Relaxed structures: Ag

The amount of Fe in Ag was varied, by putting it in place of one Ag atom in cells of 27, 16 and 8 atoms. In each cell the atoms and the lattice relaxed.

Fe substituting for Ag in Ag (Fm-3m), 3.7% Fe, spin-polarized, relaxed in PBE (Quantum ESPRESSO):
{"group": "Fm-3m", "cell": {"a": 12.416}, "sites": [["Ag", "24e", 0, 0, 0.3336], ["Ag", "32f", 0.1667, 0.1667, 0.3333], ["Ag", "48h", 0, 0.1648, 0.1648], ["Fe", "4a", 0, 0, 0]]}

Fe substituting for Ag in Ag (Fm-3m), 6.25% Fe, spin-polarized, relaxed in PBE (Quantum ESPRESSO):
{"group": "Im-3m", "cell": {"a": 8.258}, "sites": [["Ag", "6b", 0, 0, 0.5], ["Ag", "24h", 0, 0.2473, 0.2473], ["Fe", "2a", 0, 0, 0]]}

Fe substituting for Ag in Ag (Fm-3m), 12.5% Fe, spin-polarized, relaxed in PBE (Quantum ESPRESSO):
{"group": "Fm-3m", "cell": {"a": 8.221}, "sites": [["Ag", "4b", 0, 0, 0.5], ["Ag", "24d", 0, 0.25, 0.25], ["Fe", "4a", 0, 0, 0]]}
